Relaxed structures: SiC

The amount of In in strained SiC was varied, by putting it in place of one Si atom (site 2 of 2) in cells of 32 and 8 atoms. In each cell the atoms and the lattice normal to the strained plane relaxed.

SiC (Cmc21), under +2% of biaxial strain in the (11-20) plane, relaxed in r2SCAN (VASP):
{"group": "Cmc2_1", "cell": {"a": 3.059, "b": 5.441, "c": 10.283}, "sites": [["C", "4a", 0, 0.0001, 0.9993], ["C", "4a", 0, 0.3297, 0.25], ["Si", "4a", 0, 0.0016, 0.8124], ["Si", "4a", 0, 0.3315, 0.0623]]}

In substituting for Si (site 2 of 2) in SiC (Cmc21), under +2% of biaxial strain in the (11-20) plane, 6.25% In, relaxed in PBEsol (GPAW):
32
Lattice="0 0 6.1954 0 -5.4408 3.0977 10.283 0 -3.0977" pbc="T T T"
Si 5.831 -1.804 -0.011
C 7.738 -1.794 -0.02
Si 3.21 -0.005 -0.002
C 5.137 -0.001 -0.002
C 10.247 -0.003 0.012
Si 5.832 -4.539 1.549
C 7.742 -4.543 1.549
C 0.009 -2.724 1.549
In 3.279 -2.717 1.549
C 5.391 -2.722 1.549
Si 8.325 -2.712 1.549
C 10.234 -2.712 1.549
Si 0.601 -0.885 1.549
C 2.474 -0.745 1.549
Si 8.352 -5.439 3.101
Si 0.602 -3.647 3.122
Si 5.831 -1.804 3.109
C 7.738 -1.794 3.118
Si 3.21 -0.005 3.1
C 5.137 -0.001 3.099
C 10.247 -0.003 3.085
C 2.476 -3.726 3.245
Si 5.78 -4.527 4.647
C 7.705 -4.52 4.647
Si 3.212 -2.722 4.647
C 5.134 -2.719 4.647
Si 8.37 -2.715 4.647
Si 0.618 -0.915 4.647
C 2.554 -0.92 4.647
C 2.476 -3.726 6.048
Si 8.352 -5.439 6.192
Si 0.602 -3.647 6.172

In substituting for Si (site 2 of 2) in SiC (Cmc21), under +2% of biaxial strain in the (11-20) plane, 25% In, spin-polarized, relaxed in PBEsol (GPAW):
8
Lattice="0 0 -3.193 0 2.7204 -1.5965 10.283 0 0" pbc="T T T"
C 5.422 0.002 -3.193
C 10.179 0.001 -3.193
Si 0.454 1.823 -3.193
C 2.26 1.831 -3.193
Si 5.936 0.9 -1.597
C 7.798 0.891 -1.597
In 3.307 2.72 -1.597
Si 8.326 2.713 -1.597

In substituting for Si (site 2 of 2) in SiC (Cmc21), under +2% of biaxial strain in the (11-20) plane, 25% In, spin-polarized, relaxed in r2SCAN (VASP):
8
Lattice="0 0 -3.1849 0 2.7204 -1.5924 10.283 0 0" pbc="T T T"
In 3.31 0.002 -3.185
C 10.174 0.001 -3.185
Si 0.451 1.821 -3.185
C 2.246 1.83 -3.185
Si 5.945 0.901 -1.592
C 7.797 0.893 -1.592
Si 8.33 2.713 -1.592
C 5.429 0 0
